Relaxed structures: CaIn2

Films of CaIn2 with (11-20) faces were cut to different thicknesses. Each has the bulk's composition, and bare surfaces. The in-plane lattice was held at the bulk's, and all atoms relaxed.

CaIn2 (P63/mmc), relaxed in PBEsol (VASP):
{"group": "P6_3/mmc", "cell": {"a": 4.874, "c": 7.638}, "sites": [["Ca", "2b", 0, 0, 0.25], ["In", "4f", "1/3", "2/3", 0.5476]]}

The (11-20) surface of CaIn2 (P63/mmc), 4.9 Å film, relaxed in PBEsol (VASP):
12
Lattice="7.6376 0 0 0 8.4427 0 0 0 15.4375" pbc="T T F"
In 0.221 1.428 6.416
In 3.598 1.428 6.416
In 4.04 7.015 6.416
In 7.417 7.015 6.416
Ca 1.909 4.229 6.562
Ca 5.728 4.213 6.562
Ca 1.909 0.008 8.876
Ca 5.728 8.435 8.876
In 4.04 2.793 9.022
In 7.417 2.793 9.022
In 0.221 5.649 9.022
In 3.598 5.649 9.022

The (11-20) surface of CaIn2 (P63/mmc), 7.3 Å film, relaxed in PBEsol (VASP):
18
Lattice="7.6376 0 0 0 8.4427 0 0 0 17.875" pbc="T T F"
In 0.424 1.437 6.32
In 3.395 1.437 6.32
In 4.243 7.005 6.32
In 7.213 7.005 6.32
Ca 5.728 3.926 6.485
Ca 1.909 4.517 6.485
Ca 5.728 0.362 8.937
In 0.393 2.781 8.937
In 3.426 2.781 8.937
In 4.212 5.661 8.937
In 7.245 5.661 8.937
Ca 1.909 8.08 8.937
Ca 5.728 3.926 11.39
Ca 1.909 4.517 11.39
In 0.424 1.437 11.555
In 3.395 1.437 11.555
In 4.243 7.005 11.555
In 7.213 7.005 11.555

The (11-20) surface of CaIn2 (P63/mmc), 9.7 Å film, relaxed in PBEsol (VASP):
24
Lattice="7.6376 0 0 0 8.4427 0 0 0 20.3124" pbc="T T F"
In 0.241 1.447 6.266
In 3.577 1.447 6.266
In 4.06 6.995 6.266
In 7.396 6.995 6.266
Ca 5.728 4.173 6.434
Ca 1.909 4.269 6.434
Ca 1.909 0.036 8.872
In 4.114 2.784 8.897
In 7.342 2.784 8.897
In 0.295 5.659 8.897
In 3.523 5.659 8.897
Ca 5.728 8.407 8.872
In 0.295 1.437 11.416
In 3.523 1.437 11.416
Ca 5.728 4.186 11.441
Ca 1.909 4.257 11.441
In 4.114 7.005 11.416
In 7.342 7.005 11.416
Ca 1.909 0.048 13.878
Ca 5.728 8.395 13.878
In 4.06 2.774 14.046
In 7.396 2.774 14.046
In 0.241 5.669 14.046
In 3.577 5.669 14.046
